HfTiZr2Si4O16 (C2)

This crystal was modelled from HfZrSi2O8 (I-4; itself made from ZrSiO4 by substitution) by replacing 50% of the Hf by Ti in an ordered pattern.

PBE: plane-wave DFT (our DFT code), gave the structure
HSEsol: hybrid DFT (our DFT code), at the PBE geometry
PBE+U: plane-wave DFT (VASP; U = 4.2 eV on Ti d), at the PBE geometry

Computing times, on virtual CPUs of a shared Intel Xeon (Granite Rapids) server
Method | k-points | One run
PBE (our DFT code) | 4×4×3 | 2.9 min on 1 CPU
PBE+U (VASP) | 4×4×3 | not given
r2SCAN (our DFT code) | 4×4×3 | 75 s on 4 CPUs
HSEsol (our DFT code) | 2×2×2 | 1.7 min on 2 CPUs
One run is the wall time to compute the 24-atom cell from scratch, at fixed geometry with those k-points, plus any analysis of its bands, orbitals and charges, which differs between methods.

Property | Method and value
Band gap (eV) | PBE gives 2.43, HSEsol gives 3.98, PBE+U gives 2.86
Formation energy (eV/atom) | PBE gives −2.946
Volume per atom (Å³) | PBE gives 9.81
Bulk modulus (GPa) | PBE gives 216
Harmonic-mean hole mass (m_e) | PBE gives 1.58

In PBE the gap is nearly direct in this ordered cell; the valence edge is mainly O p; the conduction edge is mainly Ti d.

At 0 K, PBE finds no imaginary vibration at the zone centre. Its PBE energy of mixing from HfZrSi2O8 and TiZrSi2O8 in the I-4 structure is +3 meV/atom.

data_HfTiZr2Si4O16
_symmetry_space_group_name_H-M 'C2'
_symmetry_Int_Tables_number 5
_cell_length_a 6.68
_cell_length_b 10.554
_cell_length_c 6.68
_cell_angle_alpha 90
_cell_angle_beta 90.02
_cell_angle_gamma 90
loop_
_atom_site_label
_atom_site_fract_x
_atom_site_fract_y
_atom_site_fract_z
O1 0.1965 0.3284 0.0398
O2 0.2954 0.3286 0.4601
O3 0.2894 0.0785 0.5478
O4 0.2812 0.5719 0.0483
O5 0.0488 0.4279 0.7188
O6 0.0471 0.9216 0.2107
O7 0.0383 0.1711 0.2962
O8 0.4584 0.1722 0.1974
Si1 0 0.999 0
Si2 0 0.5012 0.5
Si3 0.2485 0.2501 0.2491
Zr1 0.2471 0.7498 0.2463
Ti1 0 0.4989 0
Hf1 0 0.0004 0.5